Computed properties of MgIr4O8 (R3m)

MgIr4O8 was modelled from MgCo4O8 (R3m) by replacing Co by Ir.

Method
PBEsol: plane-wave DFT (VASP), gave the structure
MACE-MPA-0: machine-learned potential, relaxed for itself

Computing times, on virtual CPUs of a shared server
Method | k-points | One run
PBEsol (VASP) | 7×7×7 | 2.1 min on 4 CPUs
r2SCAN (VASP) | 7×7×7 | 4.7 min on 16 CPUs
MACE-MPA-0 | n/a | under 1 s on 1 CPU
One run is the wall time to compute the 13-atom cell from scratch, at fixed geometry with those k-points, plus any analysis of its bands, orbitals and charges, which differs between methods.

The density of states is a broadened average over interpolated bands, and can be 20% or more from the value at the Fermi level itself.

Properties
Property | Method and value
Formation energy (eV/atom) | PBEsol gives −0.715
Volume per atom (Å³) | PBEsol gives 12.16, MACE-MPA-0 gives 12.69
Density of states within 0.4 eV of E_F (states/eV per atom) | PBEsol gives 0.59

It has no band gap in PBEsol, and the states at the Fermi level are mainly Ir d.

Stability
At 0 K, MACE-MPA-0 finds almost no stiffness against one strain.

Structure
{"space_group": "R3m (No. 160, hexagonal axes)", "abc_angstrom": [6.205, 6.205, 14.225], "angles": [90, 90, 120], "sites": [["O", "3a", 0, 0, 0.737], ["O", "9b", 0.0364, 0.5182, 0.26], ["O", "9b", 0.1806, 0.3613, 0.0761], ["O", "3a", 0, 0, 0.2632], ["Mg", "3a", 0, 0, 0.5021], ["Ir", "9b", 0.1703, 0.3406, 0.3331], ["Ir", "3a", 0, 0, 0.1193]]}